Relaxed structures: Hf3ZrC3N

In Hf3ZrC3N, every Zr atom was replaced by Ti, Nb or Mo. Each began in the structure of Hf3ZrC3N, and the atoms and the lattice relaxed within its symmetry.

Hf3ZrC3N (Amm2), relaxed in PBEsol (Quantum ESPRESSO):
{"group": "Amm2", "cell": {"a": 3.252, "b": 6.503, "c": 9.2}, "sites": [["C", "2a", 0, 0, 0.751], ["C", "4e", 0.5, 0.2478, 0.0002], ["Hf", "2a", 0, 0, 0.9998], ["Hf", "4e", 0.5, 0.2483, 0.75], ["N", "2a", 0, 0, 0.2483], ["Zr", "2a", 0, 0, 0.5005]]}

Hf3ZrC3N (Amm2), relaxed in BEEF-vdW (VASP):
{"group": "Amm2", "cell": {"a": 3.28, "b": 6.56, "c": 9.279}, "sites": [["C", "2a", 0, 0, 0.7511], ["C", "4e", 0.5, 0.2476, 0.0003], ["Hf", "2a", 0, 0, 0.9996], ["Hf", "4e", 0.5, 0.2475, 0.75], ["N", "2a", 0, 0, 0.2481], ["Zr", "2a", 0, 0, 0.5007]]}

Hf3TiC3N (Amm2), relaxed in PBEsol (Quantum ESPRESSO):
{"group": "Amm2", "cell": {"a": 3.19, "b": 6.37, "c": 9.062}, "sites": [["C", "2a", 0, 0, 0.7461], ["C", "4e", 0.5, 0.2416, 0.5003], ["Hf", "2a", 0, 0, 0.9982], ["Hf", "4e", 0.5, 0.2492, 0.2499], ["N", "2a", 0, 0, 0.2514], ["Ti", "2a", 0, 0, 0.5039]]}

Hf3TiC3N (Amm2), relaxed in BEEF-vdW (VASP):
{"group": "Amm2", "cell": {"a": 3.217, "b": 6.425, "c": 9.145}, "sites": [["C", "2a", 0, 0, 0.7464], ["C", "4e", 0.5, 0.242, 0.5003], ["Hf", "2a", 0, 0, 0.9978], ["Hf", "4e", 0.5, 0.2497, 0.2498], ["N", "2a", 0, 0, 0.2508], ["Ti", "2a", 0, 0, 0.5047]]}

Hf3NbC3N (Amm2), relaxed in PBEsol (Quantum ESPRESSO):
{"group": "Amm2", "cell": {"a": 3.205, "b": 6.419, "c": 9.111}, "sites": [["C", "2a", 0, 0, 0.7473], ["C", "4e", 0.5, 0.2447, 0.5005], ["Hf", "2a", 0, 0, 0.9972], ["Hf", "4e", 0.5, 0.2487, 0.2496], ["N", "2a", 0, 0, 0.2497], ["Nb", "2a", 0, 0, 0.5055]]}

Hf3NbC3N (Amm2), relaxed in BEEF-vdW (VASP):
{"group": "Amm2", "cell": {"a": 3.231, "b": 6.472, "c": 9.193}, "sites": [["C", "2a", 0, 0, 0.7476], ["C", "4e", 0.5, 0.2451, 0.5006], ["Hf", "2a", 0, 0, 0.9966], ["Hf", "4e", 0.5, 0.2491, 0.2495], ["N", "2a", 0, 0, 0.249], ["Nb", "2a", 0, 0, 0.5066]]}

Hf3MoC3N (Amm2), relaxed in PBEsol (Quantum ESPRESSO):
{"group": "Amm2", "cell": {"a": 3.176, "b": 6.367, "c": 9.075}, "sites": [["C", "2a", 0, 0, 0.7475], ["C", "4e", 0.5, 0.2414, 0.5006], ["Hf", "2a", 0, 0, 0.9945], ["Hf", "4e", 0.5, 0.2469, 0.2491], ["Mo", "2a", 0, 0, 0.5106], ["N", "2a", 0, 0, 0.248]]}

Hf3MoC3N (Amm2), relaxed in BEEF-vdW (VASP):
{"group": "Amm2", "cell": {"a": 3.204, "b": 6.422, "c": 9.174}, "sites": [["C", "2a", 0, 0, 0.7486], ["C", "4e", 0.5, 0.2424, 0.5007], ["Hf", "2a", 0, 0, 0.9938], ["Hf", "4e", 0.5, 0.2473, 0.2487], ["Mo", "2a", 0, 0, 0.5122], ["N", "2a", 0, 0, 0.2466]]}

Hf3NbC3N (Amm2), held on the lattice of Hf3ZrC3N, relaxed in r2SCAN (VASP):
{"group": "Amm2", "cell": {"a": 3.27, "b": 6.541, "c": 9.248}, "sites": [["C", "2a", 0, 0, 0.7477], ["C", "4e", 0.5, 0.2455, 0.5008], ["Hf", "2a", 0, 0, 0.9965], ["Hf", "4e", 0.5, 0.2489, 0.2494], ["N", "2a", 0, 0, 0.2482], ["Nb", "2a", 0, 0, 0.5074]]}

Hf3NbC3N (Amm2), held on the lattice of Hf3ZrC3N, relaxed in PBEsol (Quantum ESPRESSO):
{"group": "Amm2", "cell": {"a": 3.252, "b": 6.503, "c": 9.2}, "sites": [["C", "2a", 0, 0, 0.7472], ["C", "4e", 0.5, 0.2446, 0.5006], ["Hf", "2a", 0, 0, 0.9969], ["Hf", "4e", 0.5, 0.2488, 0.2495], ["N", "2a", 0, 0, 0.2493], ["Nb", "2a", 0, 0, 0.5063]]}

Hf3NbC3N (Amm2), held on the lattice of Hf3ZrC3N, relaxed in BEEF-vdW (VASP):
{"group": "Amm2", "cell": {"a": 3.28, "b": 6.56, "c": 9.279}, "sites": [["C", "2a", 0, 0, 0.7475], ["C", "4e", 0.5, 0.2451, 0.5007], ["Hf", "2a", 0, 0, 0.9964], ["Hf", "4e", 0.5, 0.2492, 0.2494], ["N", "2a", 0, 0, 0.2485], ["Nb", "2a", 0, 0, 0.5074]]}
